Relaxed structures: PbGeP2

In PbGeP2, every Pb atom was replaced by Cd or Sn. Each began in the structure of PbGeP2, and the atoms and the lattice relaxed within its symmetry.

PbGeP2 (R3m), unstable to distortion according to a learned potential, relaxed in PBE+D3(BJ) (Quantum ESPRESSO):
{"group": "R3m", "cell": {"a": 3.82, "c": 25.594}, "sites": [["Ge", "3a", 0, 0, 0.4867], ["P", "3a", 0, 0, 0.3973], ["P", "3a", 0, 0, 0.8591], ["Pb", "3a", 0, 0, 0.0069]]}

CdGeP2 (R3m), relaxed in PBE+D3(BJ) (Quantum ESPRESSO):
{"group": "R3m", "cell": {"a": 4.008, "c": 19.672}, "sites": [["Cd", "3a", 0, 0, 0.9966], ["Ge", "3a", 0, 0, 0.5058], ["P", "3a", 0, 0, 0.1272], ["P", "3a", 0, 0, 0.6204]]}

SnGeP2 (R3m), unstable to distortion according to a learned potential, relaxed in PBE+D3(BJ) (Quantum ESPRESSO):
{"group": "R3m", "cell": {"a": 3.754, "c": 25.803}, "sites": [["Ge", "3a", 0, 0, 0.4858], ["P", "3a", 0, 0, 0.3963], ["P", "3a", 0, 0, 0.8585], ["Sn", "3a", 0, 0, 0.0093]]}

CdGeP2 (R3m), held on the lattice of PbGeP2, relaxed in PBE+D3(BJ) (Quantum ESPRESSO):
{"group": "R3m", "cell": {"a": 3.821, "c": 25.591}, "sites": [["Cd", "3a", 0, 0, 0.9789], ["Ge", "3a", 0, 0, 0.5179], ["P", "3a", 0, 0, 0.145], ["P", "3a", 0, 0, 0.6083]]}
